Computed properties of Fe2RuNi (P2/m)

This crystal was derived from Fe2CoNi (P2/m; itself made from Fe by substitution) by replacing Co by Ru.

We optimised the atoms and lattice with plane-wave PBEsol in VASP, keeping the symmetry. We then ran SCAN (VASP) on the result. For comparison we relaxed it with the machine-learned potential SevenNet-l3i5.

Computing times, on virtual CPUs of a shared server
Method | k-points | One run
PBEsol (VASP) | 8×14×9 | 1.8 min on 4 CPUs
SCAN (VASP) | 8×14×9 | 5 min on 8 CPUs
SevenNet-l3i5 | n/a | under 1 s on 1 CPU
One run is the wall time to compute the 4-atom cell from scratch, at fixed geometry with those k-points, plus any analysis of its bands, orbitals and charges, which differs between methods.

The density of states is a broadened average over interpolated bands, and can be 20% or more from the value at the Fermi level itself. The Fermi velocity is from interpolated bands, which at times puts it 10 to 20% too low. Bulk Fe2RuNi was computed with parallel spins. At its relaxed geometry under PBEsol, one antiparallel start ends about 25 meV per magnetic atom higher, and no other order was tried.

Monoclinic, P2/m (No. 10), with a = 4.384 Å, b = 2.523 Å, c = 4.395 Å, β = 109.7°
Fe 1a (0, 0, 0), 1e (1/2, 1/2, 0)
Ru 1f (0, 1/2, 1/2)
Ni 1g (1/2, 0, 1/2)

Property | Method and value
Formation energy (eV/atom) | PBEsol gives 0.127, SevenNet-l3i5 gives 0.066
Spin moment per atom (μB) | PBEsol gives 1.14, SCAN gives 1.62
Volume per atom (Å³) | PBEsol gives 11.44, SevenNet-l3i5 gives 12.01
Bulk modulus (GPa) | SevenNet-l3i5 gives 242
Density of states at E_F (states/eV per atom) | PBEsol gives 1.34, SCAN gives 0.92
Mean Fermi velocity (10⁵ m/s) | PBEsol gives 2.5, SCAN gives 3.0

It has no band gap in PBEsol, and the states at the Fermi level are mainly Fe d and Ru d.

At 0 K, SevenNet-l3i5 finds it unstable, with imaginary vibration at the zone centre (down to 35i cm⁻¹). In PBEsol it is unstable against its elements.